Relaxed structures: Nb2WMo6

Films of Nb2WMo6 were cut with (001), (100) or (110) faces. Each has the bulk's composition, and bare surfaces. Indices refer to the conventional cell of the ordered crystal (C2/m). The in-plane lattice was held at the bulk's, and all atoms relaxed.

Nb2WMo6 (C2/m), relaxed in r2SCAN:
{"group": "C2/m", "cell": {"a": 13.121, "b": 4.491, "c": 5.285, "beta": 111.36}, "sites": [["Mo", "4i", 0.0549, 0.5, 0.7792], ["Mo", "4i", 0.1661, 0.5, 0.3298], ["Mo", "4i", 0.2223, 0, 0.1148], ["Nb", "4i", 0.1127, 0, 0.5584], ["W", "2a", 0, 0, 0]]}

The (001) surface of Nb2WMo6 (C2/m), 9.8 Å film, relaxed in r2SCAN:
18
Lattice="6.9344 0.0015 0 -1.4555 4.249 0 0 0 22.204" pbc="T T F"
Nb 5.135 4.133 6.704
Mo 2.527 3.239 7.231
Mo -0.012 2.37 7.675
Mo 4.367 1.496 8.082
W 1.834 0.628 8.556
Mo 4.769 4.007 9.197
Mo 2.199 3.127 9.703
Mo -0.36 2.251 10.239
Nb 4.016 1.376 10.799
Nb 1.449 0.496 11.405
Mo 4.369 3.87 11.965
Mo 1.811 2.994 12.501
Mo 6.175 2.115 13.007
W 3.631 1.244 13.648
Mo 1.098 0.376 14.122
Mo 4.022 3.751 14.529
Mo 1.482 2.882 14.973
Nb 5.809 1.99 15.5

The (001) surface of Nb2WMo6 (C2/m), 9.8 Å film, relaxed in PBEsol:
18
Lattice="6.8902 0.0027 0 -1.4455 4.2199 0 0 0 22.204" pbc="T T F"
Nb 5.091 4.101 6.733
Mo 2.515 3.219 7.259
Mo -0.016 2.352 7.691
Mo 4.341 1.487 8.105
W 1.821 0.624 8.572
Mo 4.736 3.98 9.215
Mo 2.186 3.106 9.72
Mo -0.359 2.235 10.249
Nb 3.988 1.366 10.805
Nb 1.443 0.494 11.399
Mo 4.344 3.845 11.955
Mo 1.799 2.974 12.484
Mo 6.139 2.103 12.989
W 3.609 1.236 13.632
Mo 1.089 0.373 14.099
Mo 4.001 3.728 14.513
Mo 1.47 2.861 14.945
Nb 5.784 1.981 15.471

The (100) surface of Nb2WMo6 (C2/m), 12.1 Å film, relaxed in r2SCAN:
18
Lattice="4.4914 0 0 0 5.2849 0 0 0 24.4596" pbc="T T F"
Mo 2.246 2.01 6.692
Mo 0 3.271 7.286
Nb 2.246 4.824 7.781
Mo 0 0.944 8.471
W 2.246 2.393 9.164
Mo 0 3.807 9.821
Nb 2.246 5.253 10.535
Mo 0 1.437 11.202
Mo 2.246 2.844 11.889
Mo 0 4.325 12.571
Mo 2.246 0.448 13.258
Nb 0 1.916 13.925
Mo 2.246 3.362 14.639
W 0 4.776 15.296
Mo 2.246 0.94 15.989
Nb 0 2.345 16.679
Mo 2.246 3.898 17.173
Mo 0 5.159 17.768

The (100) surface of Nb2WMo6 (C2/m), 12.1 Å film, relaxed in PBEsol:
18
Lattice="4.4605 0 0 0 5.2468 0 0 0 24.4596" pbc="T T F"
Mo 2.23 1.99 6.728
Mo 0 3.243 7.319
Nb 2.23 4.788 7.807
Mo 0 0.931 8.494
W 2.23 2.376 9.193
Mo 0 3.784 9.845
Nb 2.23 5.218 10.547
Mo 0 1.425 11.21
Mo 2.23 2.827 11.891
Mo 0 4.29 12.569
Mo 2.23 0.446 13.25
Nb 0 1.899 13.913
Mo 2.23 3.334 14.615
W 0 4.742 15.267
Mo 2.23 0.94 15.965
Nb 0 2.329 16.653
Mo 2.23 3.875 17.141
Mo 0 5.127 17.732

The (110) surface of Nb2WMo6 (C2/m), 8.4 Å film, relaxed in r2SCAN:
18
Lattice="5.2849 0 0 -2.3897 6.5097 0 0 0 20.9134" pbc="T T F"
Mo 1.326 0.006 6.688
Mo 2.049 5.42 7.096
Mo -0.399 4.118 7.507
Nb 2.459 2.869 7.802
W 0.019 1.547 8.364
Nb 2.86 0.269 8.79
Mo -1.948 5.492 9.319
Mo 0.947 4.234 9.731
Mo 3.843 2.948 10.232
Mo 1.442 1.707 10.682
Mo 4.338 0.42 11.182
Mo -0.442 5.672 11.594
Nb 2.425 4.386 12.124
W -0.019 3.107 12.549
Nb 2.826 1.785 13.111
Mo 0.399 0.536 13.406
Mo 0.846 5.744 13.817
Mo -1.326 4.649 14.226

The (110) surface of Nb2WMo6 (C2/m), 8.4 Å film, relaxed in PBEsol:
18
Lattice="5.2468 -0.0027 0 -2.3758 6.4677 0 0 0 20.9134" pbc="T T F"
Mo 1.32 0 6.72
Mo 2.01 5.383 7.115
Mo -0.409 4.095 7.526
Nb 2.432 2.851 7.821
W 0.013 1.541 8.377
Nb 2.841 0.271 8.809
Mo -1.932 5.459 9.326
Mo 0.945 4.205 9.738
Mo 3.816 2.927 10.233
Mo 1.429 1.694 10.681
Mo 4.3 0.416 11.176
Mo -0.446 5.632 11.587
Nb 2.403 4.35 12.104
W -0.015 3.083 12.536
Nb 2.812 1.769 13.092
Mo 0.407 0.529 13.388
Mo 0.858 5.706 13.799
Mo -1.322 4.623 14.193
